Relaxed structures: Hf2InN

A uniaxial stress strained Hf2InN along [11-20]. Positive strain is tensile. Indices refer to the conventional cell of the ordered crystal (R-3m). The atoms and the rest of the lattice relaxed, so that the only stress is the imposed one.

Hf2InN (R-3m), relaxed in r2SCAN (VASP):
{"group": "R-3m", "cell": {"a": 3.219, "c": 22.294}, "sites": [["Hf", "6c", 0, 0, 0.2227], ["In", "3a", 0, 0, 0], ["N", "3b", 0, 0, 0.5]]}

Hf2InN (R-3m), relaxed in PBEsol (VASP):
{"group": "R-3m", "cell": {"a": 3.2, "c": 22.149}, "sites": [["Hf", "6c", 0, 0, 0.2227], ["In", "3a", 0, 0, 0], ["N", "3b", 0, 0, 0.5]]}

Hf2InN (R-3m), -1% uniaxial strain along [11-20], relaxed in r2SCAN (VASP):
{"group": "C2/m", "cell": {"a": 5.583, "b": 3.186, "c": 7.679, "beta": 103.82}, "sites": [["Hf", "4i", 0.222, 0, 0.6682], ["In", "2a", 0, 0, 0], ["N", "2d", 0, 0.5, 0.5]]}

Hf2InN (R-3m), -1% uniaxial strain along [11-20], relaxed in PBEsol (VASP):
{"group": "C2/m", "cell": {"a": 5.552, "b": 3.168, "c": 7.627, "beta": 103.81}, "sites": [["Hf", "4i", 0.2223, 0, 0.6682], ["In", "2a", 0, 0, 0], ["N", "2d", 0, 0.5, 0.5]]}

Hf2InN (R-3m), +1% uniaxial strain along [11-20], relaxed in r2SCAN (VASP):
{"group": "C2/m", "cell": {"a": 5.568, "b": 3.251, "c": 7.639, "beta": 104.26}, "sites": [["Hf", "4i", 0.2233, 0, 0.6678], ["In", "2a", 0, 0, 0], ["N", "2d", 0, 0.5, 0.5]]}

Hf2InN (R-3m), +1% uniaxial strain along [11-20], relaxed in PBEsol (VASP):
{"group": "C2/m", "cell": {"a": 5.533, "b": 3.232, "c": 7.592, "beta": 104.29}, "sites": [["Hf", "4i", 0.2231, 0, 0.6679], ["In", "2a", 0, 0, 0], ["N", "2d", 0, 0.5, 0.5]]}

Hf2InN (R-3m), +2% uniaxial strain along [11-20], relaxed in r2SCAN (VASP):
{"group": "C2/m", "cell": {"a": 5.563, "b": 3.283, "c": 7.614, "beta": 104.49}, "sites": [["Hf", "4i", 0.2239, 0, 0.6675], ["In", "2a", 0, 0, 0], ["N", "2d", 0, 0.5, 0.5]]}

Hf2InN (R-3m), +2% uniaxial strain along [11-20], relaxed in PBEsol (VASP):
{"group": "C2/m", "cell": {"a": 5.525, "b": 3.264, "c": 7.571, "beta": 104.55}, "sites": [["Hf", "4i", 0.2235, 0, 0.6676], ["In", "2a", 0, 0, 0], ["N", "2d", 0, 0.5, 0.5]]}

Hf2InN (R-3m), +2% uniaxial strain along [11-20], other dimensions held, relaxed in r2SCAN (VASP):
{"group": "C2/m", "cell": {"a": 5.575, "b": 3.283, "c": 7.66, "beta": 104.04}, "sites": [["Hf", "4i", 0.2227, 0, 0.667], ["In", "2a", 0, 0, 0], ["N", "2d", 0, 0.5, 0.5]]}

Hf2InN (R-3m), +2% uniaxial strain along [11-20], other dimensions held, relaxed in PBEsol (VASP):
{"group": "C2/m", "cell": {"a": 5.542, "b": 3.264, "c": 7.611, "beta": 104.05}, "sites": [["Hf", "4i", 0.2222, 0, 0.667], ["In", "2a", 0, 0, 0], ["N", "2d", 0, 0.5, 0.5]]}
